Computed properties of B3P2As (Pmm2)

The starting structure is that of BP (F-43m), with 1/3 of the P replaced by As in one ordered arrangement.

Method
The geometry is from PBEsol (VASP, 520 eV cutoff) under symmetry constraints. Single-point runs followed with G0W0@PBE (VASP). Values from the machine-learned potential PET-OMat-S follow a separate relaxation.

Computing times, on virtual CPUs of a shared AMD EPYC server
Method | k-points | One run
PBEsol (VASP) | 8×3×6 | not given
GLLB-SC (GPAW) | 8×3×6 | 2.7 min on 2 CPUs
TASK (VASP) | 8×3×6 | not given
SCAN0 (VASP) | 5×2×3 | not given
HSE06 (PySCF) | 5×2×3 | not given
G0W0@PBE (VASP) | 5×2×4 | not given
evGW@r2SCAN (VASP) | 4×1×3 | not given
PET-OMat-S | n/a | under 1 s on 1 CPU
One run is the wall time to compute the 12-atom cell from scratch, at fixed geometry with those k-points, plus any analysis of its bands, orbitals and charges, which differs between methods.

The G0W0@PBE gap is rough, as its basis and k-mesh aren't fully converged. The formation energy's elemental references include orthorhombic P.

Structure
The crystal is orthorhombic, Pmm2 (No. 25), with a = 3.256 Å, b = 9.769 Å, c = 4.607 Å. Its sites are B 1a (0, 0, 0.008), 2h (1/2, 0.159, 0.508), 2g (0, 0.332, 0.983), 1d (1/2, 1/2, 0.510); P 1c (1/2, 0, 0.253), 2g (0, 0.163, 0.751), 1b (0, 1/2, 0.748); As 2h (1/2, 0.331, 0.249).

Properties
Band gap (eV): PBEsol gives 0.99, G0W0@PBE gives 1.75
Formation energy (eV/atom): PBEsol gives −0.288, PET-OMat-S gives −0.270
Volume per atom (Å³): PBEsol gives 12.21, PET-OMat-S gives 12.47
Bulk modulus (GPa): PBEsol gives 160, PET-OMat-S gives 141

In PBEsol the gap is indirect; the valence edge is mainly B p and As p. evGW@r2SCAN tends to overestimate gaps. The self-consistent evGW@r2SCAN in the program VASP gives a band gap of 1.99 eV. SCAN0 typically makes a semiconductor's gap 0.7 eV too wide. The hybrid SCAN0 in the program VASP disagrees on the band gap, giving 2.67 eV.

Stability
At 0 K, PBEsol finds no imaginary vibration at the zone centre.